Au6TeSe5 (P3m1)

This crystal was built from Cu6TeSe5 (P3m1; itself made from CuSe by substitution) by replacing Cu by Au.

Method
We optimised the atoms and lattice with plane-wave PBE in GPAW, keeping the symmetry. For comparison we relaxed it with the machine-learned potential PET-OMAD-S.

Computing times, on virtual CPUs of a shared server
Method | k-points | One run
PBE (GPAW) | 8×8×2 | 2.4 min on 4 CPUs
PET-OMAD-S | n/a | under 1 s on 1 CPU
One run is the wall time to compute the 12-atom cell from scratch, at fixed geometry with those k-points, plus any analysis of its bands, orbitals and charges, which differs between methods.

A machine-learned potential finds that this structure, once disturbed, distorts and gains at least 22 meV per atom. The density of states is a broadened average over interpolated bands, and can be 20% or more from the value at the Fermi level itself.

Properties
Property | Method and value
Formation energy (eV/atom) | PBE gives 0.057, PET-OMAD-S gives 0.147
Volume per atom (Å³) | PBE gives 26.36, PET-OMAD-S gives 24.29
Density of states within 0.4 eV of E_F (states/eV per atom) | PBE gives 0.32

It has no band gap in PBE, and the states at the Fermi level are mainly Au d and Se p.

Stability
At 0 K, PET-OMAD-S finds a vibration that is very soft or unstable. In PBE it is unstable against its elements.

Structure
data_Au6TeSe5
_symmetry_space_group_name_H-M 'P3m1'
_symmetry_Int_Tables_number 156
_cell_length_a 4.39
_cell_length_b 4.39
_cell_length_c 18.952
_cell_angle_alpha 90
_cell_angle_beta 90
_cell_angle_gamma 120
loop_
_atom_site_label
_atom_site_fract_x
_atom_site_fract_y
_atom_site_fract_z
Au1 0.6667 0.3333 0.2572
Au2 0.3333 0.6667 0.7397
Au3 0.6667 0.3333 0.6136
Au4 0.3333 0.6667 0.1015
Au5 0.3333 0.6667 0.393
Au6 0.6667 0.3333 0.9071
Se1 0.6667 0.3333 0.7558
Se2 0.3333 0.6667 0.2434
Se3 0 0 0.0637
Se4 0 0 0.4262
Se5 0 0 0.9352
Te1 0 0 0.5634